Hf2SnGeO8 (C222)

Hf2SnGeO8 was built from HfSnO4 (I-4m2) by replacing 50% of the Sn by Ge in an ordered pattern.

Structure relaxed by r2SCAN in our DFT code. Also run on that structure: the hybrid HSE06 (VASP). Relaxed separately: PBEsol (our DFT code) and the machine-learned potential SevenNet-0+D3(BJ).

Computing times, on virtual CPUs of a shared AMD EPYC server
Method | k-points | One run
r2SCAN (our DFT code) | 5×4×5 | 75 s on 1 CPU
PBEsol (our DFT code) | 5×4×5 | 46 s on 1 CPU
r2SCAN+D3(BJ) (our DFT code) | 5×4×5 | 46 s on 1 CPU
HLE17 (VASP) | 5×4×5 | not given
DD-PBE0 (VASP) | 3×3×3 | not given
HSE06 (VASP) | 3×3×3 | not given
HSE06+BSE (VASP) | 5×5×5 | not given
SevenNet-0+D3(BJ) | n/a | under 1 s on 1 CPU
One run is the wall time to compute the 12-atom cell from scratch, at fixed geometry with those k-points, plus any analysis of its bands, orbitals and charges, which differs between methods. One run of DD-PBE0 (VASP) leaves out the run for its permittivity. The time of a method with +BSE in its name includes its semilocal bands and screening, but not the run whose gap it borrows.

The crystal is orthorhombic, C222 (No. 21), with a = 5.495 Å, b = 10.333 Å, c = 5.507 Å. Its sites are O 8l (0.259, 0.0412, 0.739), 4h (0, 0.3120, 1/2), 4g (0, 0.1977, 0); Ge 2c (0, 1/2, 1/2); Sn 2a (0, 0, 0); Hf 4k (1/4, 1/4, 0.744). Hf has 6 O at 2.03 to 2.16 Å; Sn has 6 O at 2.04 to 2.07 Å; Ge has 6 O at 1.91 to 1.94 Å.

Band gap (eV): r2SCAN gives 3.70, HSE06 gives 4.80, PBEsol gives 3.04
Formation energy (eV/atom): r2SCAN gives −2.713, PBEsol gives −2.553, SevenNet-0+D3(BJ) gives −2.602
Volume per atom (Å³): r2SCAN gives 13.03, PBEsol gives 13.08, SevenNet-0+D3(BJ) gives 13.23
Mean static permittivity: r2SCAN gives 10.6, PBEsol gives 11.1
Bulk modulus (GPa): PBEsol gives 179, SevenNet-0+D3(BJ) gives 167
Harmonic-mean electron mass (m_e): r2SCAN gives 0.461, PBEsol gives 0.455

In r2SCAN the gap is indirect; the valence edge is mainly O p. Excitons were added by the Bethe-Salpeter equation (HSE06+BSE, in VASP), on PBEsol bands moved rigidly to the gap of HSE06. The equation's k-mesh and limited bands can put its refractive index 5% off, or 10% near the absorption edge. HSE06's gap is often 1 to 3 eV too narrow in a wide-gap crystal, and about 1 eV in a thin film, which puts the excitons too low by as much, and an index up to 15% too high. In HSE06+BSE, the mean refractive index at 589 nm is 2.05.

At 0 K, r2SCAN finds no imaginary vibration at the zone centre. Its r2SCAN energy of mixing from HfSnO4 and HfGeO4 in the I-4m2 structure is +6 meV/atom.